Orthorhombic CdVO3 from first principles

This crystal was built from MgVO3 (Cmc21) by replacing Mg by Cd, then relaxing it anew from a structure of space group Cmmm.

How was it computed?
The geometry is from r2SCAN (VASP, 520 eV cutoff) under symmetry constraints. Single-point runs followed with the hybrid B3LYP (Quantum ESPRESSO). Values from PBEsol (VASP) follow a separate relaxation.

Computing times, on virtual CPUs of a shared AMD EPYC server
Method | k-points | One run
r2SCAN (VASP) | 5×5×5 | not given
r2SCAN (GPAW) | 5×5×5 | 7.1 min on 8 CPUs
PBEsol (VASP) | 5×5×5 | not given
revTPSS (VASP) | 5×5×5 | not given
B3LYP (Quantum ESPRESSO) | 3×3×3 | not given
One run is the wall time to compute the 10-atom cell from scratch, at fixed geometry with those k-points, plus any analysis of its bands, orbitals and charges, which differs between methods.

A machine-learned potential finds that this structure, once disturbed, distorts and gains at least 231 meV per atom. The B3LYP k-mesh misses a band edge, which was reached by a step of 0.10 eV along the r2SCAN bands. The spins were started parallel, and another order may lie lower.

What does the calculation predict?
Property | Method and value
Band gap (eV) | r2SCAN gives 0.55, B3LYP gives 2.00, PBEsol gives 0.00
Formation energy (eV/atom) | r2SCAN gives −1.790, PBEsol gives −1.589
Spin moment per atom (μB) | r2SCAN gives 0.20, B3LYP gives 0.20, PBEsol gives 0.20
Volume per atom (Å³) | r2SCAN gives 16.19, PBEsol gives 16.05

In r2SCAN the valence edge is mainly O p and V d; the conduction edge is mainly V d.

What has been measured?
A sample of this composition has been made, with a cell that fits Pnma (Belik et al., 2006).

What is known of its stability?
At 0 K, PBEsol finds it unstable, with imaginary vibration at the zone centre (down to 183i cm⁻¹). In r2SCAN another structure, of space group Cmcm, lies 329 meV/atom lower.

Where are the atoms?
Orthorhombic, Cmmm (No. 65), with a = 5.249 Å, b = 10.206 Å, c = 6.043 Å
O 8m (1/4, 1/4, 0.306), 2c (0, 1/2, 1/2), 2a (0, 0, 0)
Cd 4i (0, 0.1919, 0)
V 4j (0, 0.3233, 1/2)